Computed properties of La7NdRh2Ag6 (Fmm2)

La7NdRh2Ag6 was derived from La4RhCu3 (Pmm2) by replacing Cu by Ag, then replacing 12.5% of the La by Nd in an ordered pattern.

Method
VASP relaxed the cell in PBEsol, with PBE PAW potentials (Rh_pv, Ag, La, Nd), a 500 eV cutoff, Gaussian smearing of 0.1 eV. That geometry also served for the hybrid HSE06 (our DFT code).

Computing times, on virtual CPUs of a shared AMD EPYC server
Method | k-points | One run
PBEsol (VASP) | 5×5×5 | not given
HSE06 (our DFT code) | 5×5×5 | 59 min on 16 CPUs
HISS (our DFT code) | 5×5×5 | 33 min on 16 CPUs
One run is the wall time to compute the 16-atom cell from scratch, at fixed geometry with those k-points, plus any analysis of its bands, orbitals and charges, which differs between methods.

PBEsol: Without U the 4f levels lie too near the Fermi level. HSE06: An open 4f shell can settle in one of several states, which need not be the lowest. HSE06 tends to make a metal's bands too wide and its moments too large, so a GGA is often nearer to measurement. The density of states is a broadened average over interpolated bands, and can be 20% or more from the value at the Fermi level itself. The spins were started parallel, and another order may lie lower.

Structure
data_La7NdRh2Ag6
_symmetry_space_group_name_H-M 'Fmm2'
_symmetry_Int_Tables_number 42
_cell_length_a 7.905
_cell_length_b 9.596
_cell_length_c 22.013
_cell_angle_alpha 90
_cell_angle_beta 90
_cell_angle_gamma 90
loop_
_atom_site_label
_atom_site_fract_x
_atom_site_fract_y
_atom_site_fract_z
Ag1 0 0.2527 0.2132
Ag2 0.2405 0 0.3901
Ag3 0.25 0.25 0.4651
Rh1 0 0 0.6292
Rh2 0 0 0.1332
Nd1 0 0 0.0052
La1 0 0 0.5078
La2 0 0.257 0.3559
La3 0.2467 0 0.2344
La4 0.25 0.25 0.1058

Properties
Formation energy (eV/atom): PBEsol gives −0.334
Spin moment per atom (μB): PBEsol gives 0.23, HSE06 gives 0.07
Volume per atom (Å³): PBEsol gives 26.09
Density of states within 0.4 eV of E_F (states/eV per atom): PBEsol gives 1.24, HSE06 gives 0.70

It has no band gap in PBEsol, and the states at the Fermi level are mainly Nd f and La d. It has none in HSE06 or HISS either. PBEsol in our DFT code has no result, as it didn't converge within the allowed steps. r2SCAN in our DFT code has no result, as it didn't converge within the allowed steps.

Stability
At 0 K, the machine-learned potential PET-OMat-S finds a vibration that is very soft or unstable.